KLi2AuO2 (P1)

KLi2AuO2 was derived from KLi2AuO2 (I4mm; itself made from KNa2CuO2 by substitution) by rearranging the Li and Au atoms into a pattern of space group P1.

The geometry is from PBE (Quantum ESPRESSO, 45 Ry cutoff). Single-point runs followed with the hybrid HSE03 (VASP). Values from the machine-learned potential MACE-MPA-0 follow a separate relaxation.

Computing times, on virtual CPUs of a shared server
Method | k-points | One run
PBE (Quantum ESPRESSO) | 5×5×5 | 3.7 min on 8 CPUs
r2SCAN (VASP) | 5×5×5 | not given
HSE03 (VASP) | 3×3×3 | not given
MACE-MPA-0 | n/a | under 1 s on 1 CPU
One run is the wall time to compute the 12-atom cell from scratch, at fixed geometry with those k-points, plus any analysis of its bands, orbitals and charges, which differs between methods.

An atom moved by 0.9 Å as the cell relaxed, so its bonds may not be those that it was built with. The HSE03 k-mesh misses a band edge, which was reached by a step of 0.25 eV along the PBE bands.

The crystal is triclinic (P1). Its primitive cell in extended XYZ format, in Å:
12
Lattice="5.7359 -0.0987 0.4554 0.4548 0.2045 5.7961 -0.125 -5.922 -3.1108" pbc="T T T"
Li 1.456 -2.628 -1.021
Li 4.955 -3.398 1.175
Li 1.471 -2.86 1.677
Li 0.974 0.101 5.536
Au 4.273 -4.024 -1.487
Au 2.519 -5.56 0.22
O 2.303 -1.609 3.098
O 0.378 -1.819 0.322
O 5.783 -4.292 2.661
O 3.104 -3.574 0.208
K 5.51 -0.975 3.203
K 3.382 -0.985 0.477

Band gap (eV): PBE gives 2.29, HSE03 gives 3.35
Formation energy (eV/atom): PBE gives −1.220, MACE-MPA-0 gives −1.292
Volume per atom (Å³): PBE gives 16.00, MACE-MPA-0 gives 16.02
Bulk modulus (GPa): MACE-MPA-0 gives 29

In PBE the gap is indirect; the valence edge is mainly O p and Au d. Local-orbital vdW-DF-C09 in the program SIESTA disagrees on the volume per atom, giving 14.82 Å³.

At 0 K, MACE-MPA-0 finds no imaginary vibration at the zone centre. In PBE another ordering, of space group I4mm, lies 28 meV/atom lower.